Relaxed structures: RbNaPb2As2

In RbNaPb2As2, one Pb atom in 8 (site 2 of 2) was replaced by Sb or Bi. All runs used one cell of 24 atoms, in which the atoms and the lattice relaxed.

RbNaPb2As2 (P3m1), relaxed in r2SCAN (our DFT code):
{"group": "P3m1", "cell": {"a": 4.294, "c": 12.036}, "sites": [["As", "1a", 0, 0, 0.3646], ["As", "1b", "1/3", "2/3", 0.8124], ["Na", "1b", "1/3", "2/3", 0.5049], ["Pb", "1c", "2/3", "1/3", 0.2501], ["Pb", "1c", "2/3", "1/3", 0.7001], ["Rb", "1a", 0, 0, 0.0001]]}

RbNaPb2As2 (P3m1), relaxed in r2SCAN+SOC (our DFT code):
{"group": "P3m1", "cell": {"a": 4.288, "c": 11.996}, "sites": [["As", "1b", "1/3", "2/3", 0.6365], ["As", "1c", "2/3", "1/3", 0.188], ["Na", "1c", "2/3", "1/3", 0.4938], ["Pb", "1a", 0, 0, 0.3005], ["Pb", "1a", 0, 0, 0.7511], ["Rb", "1b", "1/3", "2/3", 0.9981]]}

RbNaPb2As2 (P3m1), relaxed in LDA (CP2K):
{"group": "P3m1", "cell": {"a": 4.173, "c": 11.654}, "sites": [["As", "1b", "1/3", "2/3", 0.636], ["As", "1c", "2/3", "1/3", 0.1874], ["Na", "1c", "2/3", "1/3", 0.4926], ["Pb", "1a", 0, 0, 0.3018], ["Pb", "1a", 0, 0, 0.7524], ["Rb", "1b", "1/3", "2/3", 0.9977]]}

Sb substituting for Pb (site 2 of 2) in RbNaPb2As2 (P3m1), 1 in 8, relaxed in r2SCAN (our DFT code):
{"group": "P3m1", "cell": {"a": 8.575, "c": 12.083}, "sites": [["As", "1b", "1/3", "2/3", 0.1805], ["As", "1c", "2/3", "1/3", 0.6314], ["As", "3d", 0.1645, 0.329, 0.6394], ["As", "3d", 0.3318, 0.1659, 0.1911], ["Na", "1b", "1/3", "2/3", 0.4942], ["Na", "3d", 0.3343, 0.1671, 0.4919], ["Pb", "1a", 0, 0, 0.3038], ["Pb", "3d", 0.0062, 0.5031, 0.2992], ["Pb", "3d", 0.5038, 0.0077, 0.7526], ["Rb", "1c", "2/3", "1/3", 0.0077], ["Rb", "3d", 0.1631, 0.3262, 0.998], ["Sb", "1a", 0, 0, 0.7373]]}

Sb substituting for Pb (site 2 of 2) in RbNaPb2As2 (P3m1), 1 in 8, relaxed in PBEsol (our DFT code):
{"group": "P3m1", "cell": {"a": 8.502, "c": 11.99}, "sites": [["As", "1b", "1/3", "2/3", 0.1788], ["As", "1c", "2/3", "1/3", 0.6304], ["As", "3d", 0.1648, 0.3295, 0.6407], ["As", "3d", 0.3316, 0.1658, 0.1891], ["Na", "1b", "1/3", "2/3", 0.4936], ["Na", "3d", 0.3333, 0.1666, 0.4912], ["Pb", "1a", 0, 0, 0.3031], ["Pb", "3d", 0.0061, 0.503, 0.2986], ["Pb", "3d", 0.5048, 0.0096, 0.7545], ["Rb", "1c", "2/3", "1/3", 0.0084], ["Rb", "3d", 0.1634, 0.3267, 0.9983], ["Sb", "1a", 0, 0, 0.7401]]}

Sb substituting for Pb (site 2 of 2) in RbNaPb2As2 (P3m1), 1 in 8, relaxed in r2SCAN+SOC (our DFT code):
{"group": "P3m1", "cell": {"a": 8.568, "c": 12.042}, "sites": [["As", "1b", "1/3", "2/3", 0.1823], ["As", "1c", "2/3", "1/3", 0.6329], ["As", "3d", 0.1647, 0.3295, 0.6401], ["As", "3d", 0.3317, 0.1659, 0.1911], ["Na", "1b", "1/3", "2/3", 0.4921], ["Na", "3d", 0.3343, 0.1671, 0.4909], ["Pb", "1a", 0, 0, 0.3041], ["Pb", "3d", 0.005, 0.5025, 0.2999], ["Pb", "3d", 0.5037, 0.0075, 0.7537], ["Rb", "1c", "2/3", "1/3", 0.0057], ["Rb", "3d", 0.1637, 0.3273, 0.9966], ["Sb", "1a", 0, 0, 0.7376]]}

Sb substituting for Pb (site 2 of 2) in RbNaPb2As2 (P3m1), 1 in 8, relaxed in LDA (CP2K):
{"group": "P3m1", "cell": {"a": 8.333, "c": 11.743}, "sites": [["As", "1b", "1/3", "2/3", 0.1823], ["As", "1c", "2/3", "1/3", 0.6336], ["As", "3d", 0.1673, 0.3347, 0.6397], ["As", "3d", 0.3318, 0.1659, 0.1888], ["Na", "1b", "1/3", "2/3", 0.4884], ["Na", "3d", 0.3328, 0.1664, 0.492], ["Pb", "1a", 0, 0, 0.3035], ["Pb", "3d", 0.0033, 0.5017, 0.3], ["Pb", "3d", 0.5034, 0.0068, 0.756], ["Rb", "1c", "2/3", "1/3", 0.0036], ["Rb", "3d", 0.1644, 0.3288, 0.9963], ["Sb", "1a", 0, 0, 0.7416]]}

Bi substituting for Pb (site 2 of 2) in RbNaPb2As2 (P3m1), 1 in 8, relaxed in r2SCAN (our DFT code):
{"group": "P3m1", "cell": {"a": 8.614, "c": 12.073}, "sites": [["As", "1b", "1/3", "2/3", 0.1871], ["As", "1c", "2/3", "1/3", 0.637], ["As", "3d", 0.1703, 0.3406, 0.6345], ["As", "3d", 0.3324, 0.1662, 0.19], ["Bi", "1a", 0, 0, 0.7342], ["Na", "1b", "1/3", "2/3", 0.4859], ["Na", "3d", 0.3372, 0.1686, 0.4945], ["Pb", "1a", 0, 0, 0.3028], ["Pb", "3d", 0.0009, 0.5004, 0.3001], ["Pb", "3d", 0.5005, 0.001, 0.7525], ["Rb", "1c", "2/3", "1/3", 0.0042], ["Rb", "3d", 0.1656, 0.3311, 0.0018]]}

Bi substituting for Pb (site 2 of 2) in RbNaPb2As2 (P3m1), 1 in 8, relaxed in PBEsol (our DFT code):
{"group": "P3m1", "cell": {"a": 8.542, "c": 11.978}, "sites": [["As", "1b", "1/3", "2/3", 0.1857], ["As", "1c", "2/3", "1/3", 0.6365], ["As", "3d", 0.1705, 0.3409, 0.6353], ["As", "3d", 0.3321, 0.1661, 0.1882], ["Bi", "1a", 0, 0, 0.7365], ["Na", "1b", "1/3", "2/3", 0.4853], ["Na", "3d", 0.3368, 0.1684, 0.4937], ["Pb", "1a", 0, 0, 0.3024], ["Pb", "3d", 0.0006, 0.5003, 0.2996], ["Pb", "3d", 0.5013, 0.0025, 0.7543], ["Rb", "1c", "2/3", "1/3", 0.005], ["Rb", "3d", 0.1658, 0.3316, 0.0021]]}

Bi substituting for Pb (site 2 of 2) in RbNaPb2As2 (P3m1), 1 in 8, relaxed in r2SCAN+SOC (our DFT code):
{"group": "P3m1", "cell": {"a": 8.62, "c": 12.001}, "sites": [["As", "1b", "1/3", "2/3", 0.1892], ["As", "1c", "2/3", "1/3", 0.6385], ["As", "3d", 0.1718, 0.3436, 0.6353], ["As", "3d", 0.3322, 0.1661, 0.1897], ["Bi", "1a", 0, 0, 0.7357], ["Na", "1b", "1/3", "2/3", 0.4831], ["Na", "3d", 0.3365, 0.1682, 0.4942], ["Pb", "1a", 0, 0, 0.3029], ["Pb", "3d", 0.5001, 0.0002, 0.7537], ["Pb", "3d", 0.5004, 0.0008, 0.3007], ["Rb", "1c", "2/3", "1/3", 0.0014], ["Rb", "3d", 0.1662, 0.3323, 0]]}

Bi substituting for Pb (site 2 of 2) in RbNaPb2As2 (P3m1), 1 in 8, relaxed in LDA (CP2K):
{"group": "P3m1", "cell": {"a": 8.366, "c": 11.729}, "sites": [["As", "1b", "1/3", "2/3", 0.1875], ["As", "1c", "2/3", "1/3", 0.6366], ["As", "3d", 0.1722, 0.3444, 0.6359], ["As", "3d", 0.3322, 0.1661, 0.1886], ["Bi", "1a", 0, 0, 0.7398], ["Na", "1b", "1/3", "2/3", 0.4816], ["Na", "3d", 0.3339, 0.1669, 0.4927], ["Pb", "1a", 0, 0, 0.3032], ["Pb", "3d", 0.5002, 0.0004, 0.3012], ["Pb", "3d", 0.5014, 0.0029, 0.7558], ["Rb", "1c", "2/3", "1/3", 0.0016], ["Rb", "3d", 0.1663, 0.3326, 0.9995]]}
